Relaxed structures: SnSiO4

Biaxial strain was applied to SnSiO4 in the (100) plane. Positive strain is tensile. Indices refer to the conventional cell of the ordered crystal (P2). The atoms and the rest of the lattice relaxed, so that the only stress is the imposed one.

SnSiO4 (P2), -1.6% biaxial strain in the (100) plane, relaxed in PBEsol (GPAW):
{"group": "P2", "cell": {"a": 5.788, "b": 5.192, "c": 8.261, "beta": 97.53}, "sites": [["O", "2e", 0.0183, 0.3786, 0.2923], ["O", "2e", 0.1211, 0.9434, 0.1635], ["O", "2e", 0.2133, 0.7943, 0.5012], ["O", "2e", 0.2778, 0.3944, 0.0386], ["O", "2e", 0.3904, 0.7484, 0.841], ["O", "2e", 0.47, 0.2309, 0.3191], ["Si", "1c", 0.5, 0.5765, 0], ["Si", "2e", 0.2184, 0.2379, 0.1999], ["Sn", "1d", 0.5, 0.994, 0.5], ["Sn", "2e", 0.0764, 0.7371, 0.7119]]}

SnSiO4 (P2), -0.8% biaxial strain in the (100) plane, relaxed in PBEsol (GPAW):
{"group": "P2", "cell": {"a": 5.76, "b": 5.234, "c": 8.328, "beta": 97.85}, "sites": [["O", "2e", 0.0219, 0.3833, 0.2933], ["O", "2e", 0.1174, 0.9477, 0.166], ["O", "2e", 0.2143, 0.7951, 0.5022], ["O", "2e", 0.2777, 0.3912, 0.0395], ["O", "2e", 0.3902, 0.743, 0.8422], ["O", "2e", 0.4729, 0.2282, 0.3185], ["Si", "1c", 0.5, 0.572, 0], ["Si", "2e", 0.2185, 0.239, 0.2006], ["Sn", "1d", 0.5, 0.9971, 0.5], ["Sn", "2e", 0.0763, 0.7378, 0.7107]]}

SnSiO4 (P2), +0.8% biaxial strain in the (100) plane, relaxed in PBEsol (GPAW):
{"group": "P2", "cell": {"a": 5.706, "b": 5.319, "c": 8.463, "beta": 98.45}, "sites": [["O", "2e", 0.0294, 0.393, 0.2949], ["O", "2e", 0.1098, 0.9566, 0.1712], ["O", "2e", 0.2163, 0.7968, 0.5041], ["O", "2e", 0.2777, 0.3844, 0.0413], ["O", "2e", 0.3896, 0.7321, 0.8445], ["O", "2e", 0.4779, 0.2232, 0.318], ["Si", "1c", 0.5, 0.5628, 0], ["Si", "2e", 0.2185, 0.2414, 0.202], ["Sn", "1d", 0.5, 0.0028, 0.5], ["Sn", "2e", 0.0764, 0.7396, 0.7085]]}

SnSiO4 (P2), +1.6% biaxial strain in the (100) plane, relaxed in PBEsol (GPAW):
{"group": "P2", "cell": {"a": 5.679, "b": 5.361, "c": 8.53, "beta": 98.75}, "sites": [["O", "2e", 0.0335, 0.3981, 0.2956], ["O", "2e", 0.1058, 0.9612, 0.1739], ["O", "2e", 0.2173, 0.7976, 0.505], ["O", "2e", 0.2779, 0.3808, 0.0422], ["O", "2e", 0.3892, 0.7265, 0.8455], ["O", "2e", 0.4804, 0.2208, 0.3179], ["Si", "1c", 0.5, 0.5581, 0], ["Si", "2e", 0.2186, 0.2427, 0.2028], ["Sn", "1d", 0.5, 0.0054, 0.5], ["Sn", "2e", 0.0765, 0.7405, 0.7075]]}

SnSiO4 (P2), +1.6% biaxial strain in the (100) plane, other dimensions held, relaxed in PBEsol (GPAW):
{"group": "P2", "cell": {"a": 5.733, "b": 5.361, "c": 8.53, "beta": 98.26}, "sites": [["O", "2e", 0.0324, 0.3996, 0.295], ["O", "2e", 0.1046, 0.9619, 0.1738], ["O", "2e", 0.2165, 0.799, 0.506], ["O", "2e", 0.2802, 0.3809, 0.0438], ["O", "2e", 0.3882, 0.7261, 0.8463], ["O", "2e", 0.4752, 0.2193, 0.3189], ["Si", "1c", 0.5, 0.5579, 0], ["Si", "2e", 0.2179, 0.2427, 0.2038], ["Sn", "1d", 0.5, 0.0013, 0.5], ["Sn", "2e", 0.079, 0.741, 0.7091]]}
